Relaxed structures: Re3Co5

Biaxial strain was applied to Re3Co5 in the (010) plane. Positive strain is tensile. Indices refer to the conventional cell of the ordered crystal (Pmm2). On the hexagonal axes of the simpler crystal in which Co and Re aren't told apart, (010) is of the type {0001}. The atoms and the rest of the lattice relaxed, so that the only stress is the imposed one.

Re3Co5 (Pmm2), -2.4% biaxial strain in the (010) plane, spin-polarized, relaxed in PBEsol (VASP):
{"group": "Pmm2", "cell": {"a": 2.546, "b": 4.204, "c": 8.697}, "sites": [["Co", "1a", 0, 0, 0.1606], ["Co", "1b", 0, 0.5, 0.8477], ["Co", "1c", 0.5, 0, 0.4085], ["Co", "1c", 0.5, 0, 0.9271], ["Co", "1d", 0.5, 0.5, 0.0745], ["Re", "1a", 0, 0, 0.6815], ["Re", "1b", 0, 0.5, 0.3167], ["Re", "1d", 0.5, 0.5, 0.5835]]}

Re3Co5 (Pmm2), -1.2% biaxial strain in the (010) plane, spin-polarized, relaxed in PBEsol (VASP):
{"group": "Pmm2", "cell": {"a": 2.578, "b": 4.167, "c": 8.804}, "sites": [["Co", "1a", 0, 0, 0.1599], ["Co", "1b", 0, 0.5, 0.8486], ["Co", "1c", 0.5, 0, 0.4078], ["Co", "1c", 0.5, 0, 0.9262], ["Co", "1d", 0.5, 0.5, 0.0755], ["Re", "1a", 0, 0, 0.6818], ["Re", "1b", 0, 0.5, 0.3174], ["Re", "1d", 0.5, 0.5, 0.5829]]}

Re3Co5 (Pmm2), +1.2% biaxial strain in the (010) plane, spin-polarized, relaxed in PBEsol (VASP):
{"group": "Pmm2", "cell": {"a": 2.64, "b": 4.097, "c": 9.018}, "sites": [["Co", "1a", 0, 0, 0.1587], ["Co", "1b", 0, 0.5, 0.8504], ["Co", "1c", 0.5, 0, 0.4061], ["Co", "1c", 0.5, 0, 0.9245], ["Co", "1d", 0.5, 0.5, 0.0778], ["Re", "1a", 0, 0, 0.6824], ["Re", "1b", 0, 0.5, 0.3187], ["Re", "1d", 0.5, 0.5, 0.5815]]}

Re3Co5 (Pmm2), +2.4% biaxial strain in the (010) plane, spin-polarized, relaxed in PBEsol (VASP):
{"group": "Pmm2", "cell": {"a": 2.671, "b": 4.061, "c": 9.125}, "sites": [["Co", "1a", 0, 0, 0.158], ["Co", "1b", 0, 0.5, 0.8515], ["Co", "1c", 0.5, 0, 0.405], ["Co", "1c", 0.5, 0, 0.9237], ["Co", "1d", 0.5, 0.5, 0.079], ["Re", "1a", 0, 0, 0.6828], ["Re", "1b", 0, 0.5, 0.3193], ["Re", "1d", 0.5, 0.5, 0.5807]]}

Re3Co5 (Pmm2), +2.4% biaxial strain in the (010) plane, other dimensions held, spin-polarized, relaxed in PBEsol (VASP):
{"group": "Pmm2", "cell": {"a": 2.671, "b": 4.131, "c": 9.125}, "sites": [["Co", "1a", 0, 0, 0.1593], ["Co", "1b", 0, 0.5, 0.8501], ["Co", "1c", 0.5, 0, 0.4059], ["Co", "1c", 0.5, 0, 0.9235], ["Co", "1d", 0.5, 0.5, 0.0786], ["Re", "1a", 0, 0, 0.6815], ["Re", "1b", 0, 0.5, 0.3198], ["Re", "1d", 0.5, 0.5, 0.5812]]}
